Relaxed structures: Ga2Al2PAs3

Films of Ga2Al2PAs3 with (11-20) faces were cut to different thicknesses. Each has the bulk's composition, and bare surfaces. Indices refer to the conventional cell of the ordered crystal (R3m). The in-plane lattice was held at the bulk's, and all atoms relaxed.

The (11-20) surface of Ga2Al2PAs3 (R3m), 3.9 Å film, relaxed in LDA:
16
Lattice="13.0561 0.0023 0 -1.186 6.7084 0 0 0 14.9672" pbc="T T F"
As 8.778 0.289 6.23
As 1.715 3.507 6.242
As 11.179 5.225 6.227
P 5.244 1.91 6.417
Ga 6.595 0.23 7.224
Al -0.486 3.531 7.247
Al 8.982 5.297 7.231
Ga 3.1 1.823 7.252
Al 0.107 0.177 7.721
Al 9.575 1.943 7.737
Ga 6.002 3.584 7.743
Ga 2.507 5.177 7.715
P 4.651 5.264 8.55
As 2.308 0.152 8.725
As 11.772 1.871 8.74
As 8.185 3.643 8.737

The (11-20) surface of Ga2Al2PAs3 (R3m), 5.9 Å film, relaxed in LDA:
24
Lattice="13.0561 0.0023 0 -1.186 6.7084 0 0 0 16.9344" pbc="T T F"
As 8.849 0.449 6.249
As 1.852 3.809 6.247
As 11.287 5.485 6.241
P 5.351 2.083 6.378
Ga 6.56 0.184 6.924
Ga 3.111 1.866 6.868
Al -0.475 3.55 6.853
Al 8.973 5.229 6.857
As 2.306 0.228 8.467
Al 9.362 1.429 8.467
As 11.785 1.91 8.467
Ga 5.775 3.154 8.467
As 8.192 3.588 8.467
Ga 2.331 4.807 8.467
P 4.658 5.264 8.467
Al 11.763 6.452 8.467
Ga 6.56 0.184 10.011
Ga 3.111 1.866 10.066
Al -0.475 3.55 10.082
Al 8.973 5.229 10.077
P 5.351 2.083 10.557
As 8.849 0.449 10.685
As 1.852 3.809 10.687
As 11.287 5.485 10.693

The (11-20) surface of Ga2Al2PAs3 (R3m), 7.9 Å film, relaxed in LDA:
32
Lattice="13.0561 0.0023 0 -1.186 6.7084 0 0 0 18.9017" pbc="T T F"
As 8.835 0.441 6.209
As 1.864 3.809 6.216
As 11.282 5.479 6.205
P 5.36 2.089 6.422
Al -0.435 3.617 6.947
Ga 6.592 0.228 7.041
Ga 3.13 1.92 6.978
Al 8.995 5.294 6.958
Al 9.408 1.535 8.311
Ga 2.376 4.899 8.342
Al 11.805 6.552 8.326
Ga 5.818 3.238 8.416
As 2.335 0.284 8.524
As 11.811 1.973 8.503
As 8.222 3.655 8.534
P 4.683 5.319 8.525
As 8.815 0.301 10.368
P 5.276 1.965 10.377
As 1.742 3.638 10.377
As 11.218 5.328 10.399
Ga 5.225 6.592 10.485
Ga 2.969 1.545 10.56
Al 12.398 3.198 10.576
Al 8.815 4.889 10.591
Al 9.588 1.94 11.944
Ga 5.999 3.582 11.861
Ga 2.537 5.274 11.923
Al 0.158 0.262 11.955
P 4.767 5.443 12.479
As 2.457 0.455 12.686
As 11.875 2.125 12.696
As 8.242 3.795 12.693

The (11-20) surface of Ga2Al2PAs3 (R3m), 9.8 Å film, relaxed in LDA:
40
Lattice="13.0561 0.0023 0 -1.186 6.7084 0 0 0 20.8689" pbc="T T F"
As 8.843 0.475 6.236
As 1.892 3.859 6.24
As 11.302 5.521 6.217
P 5.383 2.12 6.446
Al -0.419 3.647 6.911
Al 9.007 5.316 6.92
Ga 6.601 0.247 7.048
Ga 3.15 1.952 6.951
Al 9.407 1.546 8.36
As 11.813 1.982 8.432
Ga 2.383 4.912 8.398
Al 11.819 6.571 8.359
As 2.345 0.297 8.465
Ga 5.817 3.243 8.468
As 8.216 3.66 8.458
P 4.689 5.326 8.526
As 8.835 0.358 10.434
Ga 2.985 1.588 10.434
P 5.299 2.013 10.434
Al 12.419 3.243 10.434
As 1.773 3.695 10.434
Al 8.844 4.936 10.434
As 11.248 5.385 10.434
Ga 5.239 6.621 10.434
P 4.689 5.326 12.342
As 2.345 0.297 12.404
As 11.813 1.982 12.437
Ga 5.817 3.243 12.4
As 8.216 3.66 12.411
Al 9.407 1.546 12.509
Ga 2.383 4.912 12.471
Al 11.819 6.571 12.51
Ga 6.601 0.247 13.821
Ga 3.15 1.952 13.918
Al 9.007 5.316 13.949
Al -0.419 3.647 13.957
P 5.383 2.12 14.423
As 8.843 0.475 14.633
As 1.892 3.859 14.629
As 11.302 5.521 14.652
